Relaxed structures: Rb2Ag2SeTe

In Rb2Ag2SeTe, every Rb atom was replaced by K, Cs or Tl. Each began in the structure of Rb2Ag2SeTe, and the atoms and the lattice relaxed within its symmetry.

Rb2Ag2SeTe (P-6m2), relaxed in LDA (Quantum ESPRESSO):
{"group": "P-6m2", "cell": {"a": 4.575, "c": 9.659}, "sites": [["Ag", "1c", "1/3", "2/3", 0], ["Ag", "1f", "2/3", "1/3", 0.5], ["Rb", "2g", 0, 0, 0.2389], ["Se", "1e", "2/3", "1/3", 0], ["Te", "1d", "1/3", "2/3", 0.5]]}

Rb2Ag2SeTe (P-6m2), relaxed in SCAN+rVV10 (VASP):
{"group": "P-6m2", "cell": {"a": 4.653, "c": 9.982}, "sites": [["Ag", "1c", "1/3", "2/3", 0], ["Ag", "1f", "2/3", "1/3", 0.5], ["Rb", "2g", 0, 0, 0.2394], ["Se", "1e", "2/3", "1/3", 0], ["Te", "1d", "1/3", "2/3", 0.5]]}

Rb2Ag2SeTe (P-6m2), relaxed in HISS (our DFT code):
{"group": "P-6m2", "cell": {"a": 4.705, "c": 10.16}, "sites": [["Ag", "1c", "1/3", "2/3", 0], ["Ag", "1f", "2/3", "1/3", 0.5], ["Rb", "2g", 0, 0, 0.24], ["Se", "1e", "2/3", "1/3", 0], ["Te", "1d", "1/3", "2/3", 0.5]]}

Rb2Ag2SeTe (P-6m2), relaxed in AM05 (SIESTA):
{"group": "P-6m2", "cell": {"a": 4.674, "c": 9.943}, "sites": [["Ag", "1c", "1/3", "2/3", 0], ["Ag", "1f", "2/3", "1/3", 0.5], ["Rb", "2g", 0, 0, 0.2406], ["Se", "1e", "2/3", "1/3", 0], ["Te", "1d", "1/3", "2/3", 0.5]]}

K2Ag2SeTe (P-6m2), relaxed in LDA (Quantum ESPRESSO):
{"group": "P-6m2", "cell": {"a": 4.559, "c": 8.914}, "sites": [["Ag", "1c", "1/3", "2/3", 0], ["Ag", "1f", "2/3", "1/3", 0.5], ["K", "2g", 0, 0, 0.2383], ["Se", "1e", "2/3", "1/3", 0], ["Te", "1d", "1/3", "2/3", 0.5]]}

K2Ag2SeTe (P-6m2), relaxed in SCAN+rVV10 (VASP):
{"group": "P-6m2", "cell": {"a": 4.634, "c": 9.21}, "sites": [["Ag", "1c", "1/3", "2/3", 0], ["Ag", "1f", "2/3", "1/3", 0.5], ["K", "2g", 0, 0, 0.239], ["Se", "1e", "2/3", "1/3", 0], ["Te", "1d", "1/3", "2/3", 0.5]]}

K2Ag2SeTe (P-6m2), relaxed in HISS (our DFT code):
{"group": "P-6m2", "cell": {"a": 4.682, "c": 9.511}, "sites": [["Ag", "1c", "1/3", "2/3", 0], ["Ag", "1f", "2/3", "1/3", 0.5], ["K", "2g", 0, 0, 0.2397], ["Se", "1e", "2/3", "1/3", 0], ["Te", "1d", "1/3", "2/3", 0.5]]}

K2Ag2SeTe (P-6m2), relaxed in HSE06 (our DFT code):
{"group": "P-6m2", "cell": {"a": 4.69, "c": 9.552}, "sites": [["Ag", "1c", "1/3", "2/3", 0], ["Ag", "1f", "2/3", "1/3", 0.5], ["K", "2g", 0, 0, 0.2401], ["Se", "1e", "2/3", "1/3", 0], ["Te", "1d", "1/3", "2/3", 0.5]]}

K2Ag2SeTe (P-6m2), relaxed in AM05 (SIESTA):
{"group": "P-6m2", "cell": {"a": 4.654, "c": 9.249}, "sites": [["Ag", "1c", "1/3", "2/3", 0], ["Ag", "1f", "2/3", "1/3", 0.5], ["K", "2g", 0, 0, 0.2401], ["Se", "1e", "2/3", "1/3", 0], ["Te", "1d", "1/3", "2/3", 0.5]]}

Cs2Ag2SeTe (P-6m2), relaxed in PBEsol (our DFT code):
{"group": "P-6m2", "cell": {"a": 4.648, "c": 10.783}, "sites": [["Ag", "1c", "1/3", "2/3", 0], ["Ag", "1f", "2/3", "1/3", 0.5], ["Cs", "2g", 0, 0, 0.2398], ["Se", "1e", "2/3", "1/3", 0], ["Te", "1d", "1/3", "2/3", 0.5]]}

Cs2Ag2SeTe (P-6m2), relaxed in LDA (Quantum ESPRESSO):
{"group": "P-6m2", "cell": {"a": 4.59, "c": 10.452}, "sites": [["Ag", "1c", "1/3", "2/3", 0], ["Ag", "1f", "2/3", "1/3", 0.5], ["Cs", "2g", 0, 0, 0.2392], ["Se", "1e", "2/3", "1/3", 0], ["Te", "1d", "1/3", "2/3", 0.5]]}

Cs2Ag2SeTe (P-6m2), relaxed in SCAN+rVV10 (VASP):
{"group": "P-6m2", "cell": {"a": 4.672, "c": 10.806}, "sites": [["Ag", "1c", "1/3", "2/3", 0], ["Ag", "1f", "2/3", "1/3", 0.5], ["Cs", "2g", 0, 0, 0.2403], ["Se", "1e", "2/3", "1/3", 0], ["Te", "1d", "1/3", "2/3", 0.5]]}

Cs2Ag2SeTe (P-6m2), relaxed in HISS (our DFT code):
{"group": "P-6m2", "cell": {"a": 4.729, "c": 10.93}, "sites": [["Ag", "1c", "1/3", "2/3", 0], ["Ag", "1f", "2/3", "1/3", 0.5], ["Cs", "2g", 0, 0, 0.2404], ["Se", "1e", "2/3", "1/3", 0], ["Te", "1d", "1/3", "2/3", 0.5]]}

Cs2Ag2SeTe (P-6m2), relaxed in HSE06 (our DFT code):
{"group": "P-6m2", "cell": {"a": 4.741, "c": 11.007}, "sites": [["Ag", "1c", "1/3", "2/3", 0], ["Ag", "1f", "2/3", "1/3", 0.5], ["Cs", "2g", 0, 0, 0.2408], ["Se", "1e", "2/3", "1/3", 0], ["Te", "1d", "1/3", "2/3", 0.5]]}

Cs2Ag2SeTe (P-6m2), relaxed in AM05 (SIESTA):
{"group": "P-6m2", "cell": {"a": 4.696, "c": 10.637}, "sites": [["Ag", "1c", "1/3", "2/3", 0], ["Ag", "1f", "2/3", "1/3", 0.5], ["Cs", "2g", 0, 0, 0.2401], ["Se", "1e", "2/3", "1/3", 0], ["Te", "1d", "1/3", "2/3", 0.5]]}

Tl2Ag2SeTe (P-6m2), relaxed in PBEsol (our DFT code):
{"group": "P-6m2", "cell": {"a": 4.619, "c": 8.656}, "sites": [["Ag", "1c", "1/3", "2/3", 0], ["Ag", "1f", "2/3", "1/3", 0.5], ["Se", "1e", "2/3", "1/3", 0], ["Te", "1d", "1/3", "2/3", 0.5], ["Tl", "2g", 0, 0, 0.235]]}

Tl2Ag2SeTe (P-6m2), relaxed in LDA (Quantum ESPRESSO):
{"group": "P-6m2", "cell": {"a": 4.58, "c": 8.299}, "sites": [["Ag", "1c", "1/3", "2/3", 0], ["Ag", "1f", "2/3", "1/3", 0.5], ["Se", "1e", "2/3", "1/3", 0], ["Te", "1d", "1/3", "2/3", 0.5], ["Tl", "2g", 0, 0, 0.234]]}

Tl2Ag2SeTe (P-6m2), relaxed in SCAN+rVV10 (VASP):
{"group": "P-6m2", "cell": {"a": 4.629, "c": 8.843}, "sites": [["Ag", "1c", "1/3", "2/3", 0], ["Ag", "1f", "2/3", "1/3", 0.5], ["Se", "1e", "2/3", "1/3", 0], ["Te", "1d", "1/3", "2/3", 0.5], ["Tl", "2g", 0, 0, 0.2359]]}

Tl2Ag2SeTe (P-6m2), relaxed in HISS (our DFT code):
{"group": "P-6m2", "cell": {"a": 4.681, "c": 9.063}, "sites": [["Ag", "1c", "1/3", "2/3", 0], ["Ag", "1f", "2/3", "1/3", 0.5], ["Se", "1e", "2/3", "1/3", 0], ["Te", "1d", "1/3", "2/3", 0.5], ["Tl", "2g", 0, 0, 0.2365]]}

Tl2Ag2SeTe (P-6m2), relaxed in HSE06 (our DFT code):
{"group": "P-6m2", "cell": {"a": 4.686, "c": 9.147}, "sites": [["Ag", "1c", "1/3", "2/3", 0], ["Ag", "1f", "2/3", "1/3", 0.5], ["Se", "1e", "2/3", "1/3", 0], ["Te", "1d", "1/3", "2/3", 0.5], ["Tl", "2g", 0, 0, 0.2368]]}

Tl2Ag2SeTe (P-6m2), relaxed in AM05 (SIESTA):
{"group": "P-6m2", "cell": {"a": 4.667, "c": 8.58}, "sites": [["Ag", "1c", "1/3", "2/3", 0], ["Ag", "1f", "2/3", "1/3", 0.5], ["Se", "1e", "2/3", "1/3", 0], ["Te", "1d", "1/3", "2/3", 0.5], ["Tl", "2g", 0, 0, 0.2352]]}

Cs2Ag2SeTe (P-6m2), held on the lattice of Rb2Ag2SeTe, relaxed in r2SCAN (our DFT code):
{"group": "P-6m2", "cell": {"a": 4.704, "c": 10.067}, "sites": [["Ag", "1c", "1/3", "2/3", 0], ["Ag", "1f", "2/3", "1/3", 0.5], ["Cs", "2g", 0, 0, 0.2393], ["Se", "1e", "2/3", "1/3", 0], ["Te", "1d", "1/3", "2/3", 0.5]]}

Cs2Ag2SeTe (P-6m2), held on the lattice of Rb2Ag2SeTe, relaxed in PBEsol (our DFT code):
{"group": "P-6m2", "cell": {"a": 4.629, "c": 10.052}, "sites": [["Ag", "1c", "1/3", "2/3", 0], ["Ag", "1f", "2/3", "1/3", 0.5], ["Cs", "2g", 0, 0, 0.2395], ["Se", "1e", "2/3", "1/3", 0], ["Te", "1d", "1/3", "2/3", 0.5]]}

Cs2Ag2SeTe (P-6m2), held on the lattice of Rb2Ag2SeTe, relaxed in LDA (Quantum ESPRESSO):
{"group": "P-6m2", "cell": {"a": 4.575, "c": 9.659}, "sites": [["Ag", "1c", "1/3", "2/3", 0], ["Ag", "1f", "2/3", "1/3", 0.5], ["Cs", "2g", 0, 0, 0.2387], ["Se", "1e", "2/3", "1/3", 0], ["Te", "1d", "1/3", "2/3", 0.5]]}

Cs2Ag2SeTe (P-6m2), held on the lattice of Rb2Ag2SeTe, relaxed in SCAN+rVV10 (VASP):
{"group": "P-6m2", "cell": {"a": 4.653, "c": 9.982}, "sites": [["Ag", "1c", "1/3", "2/3", 0], ["Ag", "1f", "2/3", "1/3", 0.5], ["Cs", "2g", 0, 0, 0.2394], ["Se", "1e", "2/3", "1/3", 0], ["Te", "1d", "1/3", "2/3", 0.5]]}

Cs2Ag2SeTe (P-6m2), held on the lattice of Rb2Ag2SeTe, relaxed in HISS (our DFT code):
{"group": "P-6m2", "cell": {"a": 4.705, "c": 10.16}, "sites": [["Ag", "1c", "1/3", "2/3", 0], ["Ag", "1f", "2/3", "1/3", 0.5], ["Cs", "2g", 0, 0, 0.2396], ["Se", "1e", "2/3", "1/3", 0], ["Te", "1d", "1/3", "2/3", 0.5]]}

Cs2Ag2SeTe (P-6m2), held on the lattice of Rb2Ag2SeTe, relaxed in HSE06 (our DFT code):
{"group": "P-6m2", "cell": {"a": 4.715, "c": 10.226}, "sites": [["Ag", "1c", "1/3", "2/3", 0], ["Ag", "1f", "2/3", "1/3", 0.5], ["Cs", "2g", 0, 0, 0.24], ["Se", "1e", "2/3", "1/3", 0], ["Te", "1d", "1/3", "2/3", 0.5]]}

Cs2Ag2SeTe (P-6m2), held on the lattice of Rb2Ag2SeTe, relaxed in AM05 (SIESTA):
{"group": "P-6m2", "cell": {"a": 4.674, "c": 9.943}, "sites": [["Ag", "1c", "1/3", "2/3", 0], ["Ag", "1f", "2/3", "1/3", 0.5], ["Cs", "2g", 0, 0, 0.2398], ["Se", "1e", "2/3", "1/3", 0], ["Te", "1d", "1/3", "2/3", 0.5]]}
